Relaxed structures: BeCoNiGe

Films of BeCoNiGe with (110) faces were cut to different thicknesses. Each has the bulk's composition, and bare surfaces. The in-plane lattice was held at the bulk's, and all atoms relaxed.

The (110) surface of BeCoNiGe (F-43m), 3.9 Å film, spin-polarized, relaxed in PBEsol (GPAW):
8
Lattice="5.4902 0 0 0 3.8821 0 0 0 14.9365" pbc="T T F"
Ge 5.406 1.941 6.285
Ni 1.366 0 6.549
Be 2.839 1.941 6.535
Co 4.115 0 6.731
Co 1.37 1.941 8.206
Be 0.094 0 8.401
Ni 4.111 1.941 8.388
Ge 2.661 0 8.652

The (110) surface of BeCoNiGe (F-43m), 5.8 Å film, spin-polarized, relaxed in PBEsol (GPAW):
12
Lattice="5.4902 0 0 0 3.8821 0 0 0 16.873" pbc="T T F"
Ge 5.468 1.941 6.264
Ni 1.319 0 6.614
Co 4.179 0 6.629
Be 2.76 1.941 6.584
Ge 2.742 0 8.436
Be 5.476 0 8.436
Co 1.316 1.941 8.436
Ni 4.191 1.941 8.436
Co 4.179 0 10.244
Ni 1.319 0 10.259
Be 2.76 1.941 10.289
Ge 5.468 1.941 10.609

The (110) surface of BeCoNiGe (F-43m), 7.7 Å film, spin-polarized, relaxed in PBEsol (GPAW):
16
Lattice="5.4902 0 0 0 3.8821 0 0 0 18.8094" pbc="T T F"
Ge 5.464 1.941 6.263
Ni 1.297 0 6.608
Co 4.208 0 6.643
Be 2.772 1.941 6.581
Ge 2.743 0 8.394
Be 5.478 0 8.465
Co 1.333 1.941 8.452
Ni 4.155 1.941 8.471
Ni 1.41 0 10.339
Be 2.733 1.941 10.345
Co 4.078 0 10.357
Ge 5.488 1.941 10.416
Be 0.027 0 12.229
Co 1.463 1.941 12.166
Ni 4.042 1.941 12.201
Ge 2.719 0 12.547
